Relaxed structures: CdCrTe2

Films of CdCrTe2 with (010) faces were cut to different thicknesses. Each has the bulk's composition, and bare surfaces. Indices refer to the conventional cell of the ordered crystal (Cm). On the cubic axes of the simpler crystal in which Cr and Cd aren't told apart, (010) is of the type {110}. The in-plane lattice was held at the bulk's, and all atoms relaxed.

CdCrTe2 (R3m), spin-polarized, relaxed in PBEsol (GPAW):
{"group": "R3m", "cell": {"a": 4.448, "c": 21.82}, "sites": [["Cd", "3a", 0, 0, 0.9982], ["Cr", "3a", 0, 0, 0.502], ["Te", "3a", 0, 0, 0.38], ["Te", "3a", 0, 0, 0.8698]]}

The (010) surface of CdCrTe2 (R3m), 4.5 Å film, spin-polarized, relaxed in PBEsol (GPAW):
8
Lattice="7.7115 -0.0015 0 -2.5621 7.2656 0 0 0 15.2331" pbc="T T F"
Te -0.449 5.75 6.353
Te 3.877 2.946 6.712
Cr 1.731 4.325 7.507
Cd 6.427 3.323 7.558
Cr 3.012 0.692 7.726
Cd 5.146 6.956 7.675
Te 2.596 6.579 8.521
Te 0.832 2.117 8.88

The (010) surface of CdCrTe2 (R3m), 6.7 Å film, spin-polarized, relaxed in PBEsol (GPAW):
12
Lattice="7.7115 -0.0015 0 -2.5621 7.2656 0 0 0 17.4662" pbc="T T F"
Te -1.324 6.409 6.149
Te 3.774 2.53 6.594
Cd 6.175 3.823 7.006
Cr 0.98 7.24 7.137
Te 0.332 2.732 8.733
Cr 2.823 3.694 8.733
Te 2.889 6.335 8.733
Cd -2.052 7.168 8.733
Cr 0.98 7.24 10.33
Cd 6.175 3.823 10.46
Te 3.774 2.53 10.872
Te -1.324 6.409 11.317

The (010) surface of CdCrTe2 (R3m), 8.9 Å film, spin-polarized, relaxed in PBEsol (GPAW):
16
Lattice="7.7115 -0.0015 0 -2.5621 7.2656 0 0 0 19.6994" pbc="T T F"
Te -0.99 6.54 6.642
Te 4.156 1.972 6.652
Cd 5.833 4.063 7.462
Cr 2.97 3.426 8.423
Cr 3.109 0.388 8.607
Cd 7.623 0.144 8.664
Te 0.382 2.901 8.864
Te 2.652 5.989 9.019
Te 3.933 2.357 10.68
Te -0.9 6.534 10.835
Cd 6.342 3.777 11.035
Cr 1.828 4.021 11.093
Cr 1.689 7.058 11.276
Cd 7.114 0.43 12.237
Te 2.875 5.605 13.048
Te 0.291 2.907 13.058
